Tetragonal FeMn2CoAl2 from first principles

FeMn2CoAl2 was built from FeCo3Al2 (P4/mmm) by replacing 66.7% of the Co by Mn in an ordered pattern.

How was it computed?
The geometry is from r2SCAN (our DFT code, 500 eV cutoff) under symmetry constraints. Values from the hybrid HSE06 (our DFT code) follow a separate relaxation.

Computing times, on virtual CPUs of a shared AMD EPYC server
Method | k-points | One run
r2SCAN (our DFT code) | 8×8×8 | 3.7 min on 1 CPU
MS-PBEl (VASP) | 8×8×8 | not given
r2SCAN+rVV10 (our DFT code) | 8×8×8 | 51 s on 2 CPUs
HSE06 (our DFT code) | 8×8×8 | 2.1 min on 16 CPUs
HSEsol (our DFT code) | 8×8×8 | 2.1 min on 16 CPUs
PBEsol+DMFT (w2dynamics) | 8×8×8 | not given
One run is the wall time to compute the 12-atom cell from scratch, at fixed geometry with those k-points, plus any analysis of its bands, orbitals and charges, which differs between methods. DMFT's k-points and times are for primitive cells, which can have fewer atoms, and one run covers its bands and all the iterations of its loop.

r2SCAN tends to overstate a metal's moments. The formation energy's elemental references include antiferromagnetic fcc Mn. HSE06 tends to make a metal's bands too wide and its moments too large, so a GGA is often nearer to measurement. Bulk FeMn2CoAl2 was computed with parallel spins. At its relaxed geometry under PBEsol, one antiparallel start ends within 15 meV per magnetic atom, so the true order is left open. That test may not hold for r2SCAN, which finds much larger moments.

What does the calculation predict?
Property | Method and value
Formation energy (eV/atom) | r2SCAN gives −0.212, HSE06 gives −0.126
Spin moment per atom (μB) | r2SCAN gives 1.77, HSE06 gives 2.05
Volume per atom (Å³) | r2SCAN gives 12.90, HSE06 gives 13.86

It has no band gap in r2SCAN, and the states at the Fermi level are mainly Mn d and Co d. It has none in HSE06 or HSEsol either. PBEsol in our DFT code disagrees on the spin moment per atom, giving 0.83 μB. Dynamical mean-field theory (PBEsol+DMFT in w2dynamics; U = 7.3 eV and J = 0.88 eV on Co d; U = 6.6 eV and J = 0.82 eV on Fe d; U = 6 eV and J = 0.76 eV on Mn d) describes the paramagnet at 600 K. Such results depend on U and J. The paramagnet is a bad metal, in which d electrons of Fe and Mn scatter too strongly to form quasiparticles, so it has no mass enhancement. It has unscreened d moments of up to 2.7 μB.

What is known of its stability?
At 0 K, r2SCAN finds no imaginary vibration at the zone centre. Its r2SCAN energy of mixing from FeCo3Al2 and FeMn3Al2 in the P4/mmm structure is +66 meV/atom.

Where are the atoms?
data_FeMn2CoAl2
_symmetry_space_group_name_H-M 'I4/mmm'
_symmetry_Int_Tables_number 139
_cell_length_a 4.153
_cell_length_b 4.153
_cell_length_c 17.956
_cell_angle_alpha 90
_cell_angle_beta 90
_cell_angle_gamma 90
loop_
_atom_site_label
_atom_site_fract_x
_atom_site_fract_y
_atom_site_fract_z
Al1 0 0.5 0.0896
Fe1 0 0.5 0.25
Mn1 0 0 0.5
Mn2 0 0 0
Co1 0 0 0.3225
Mn3 0 0 0.1693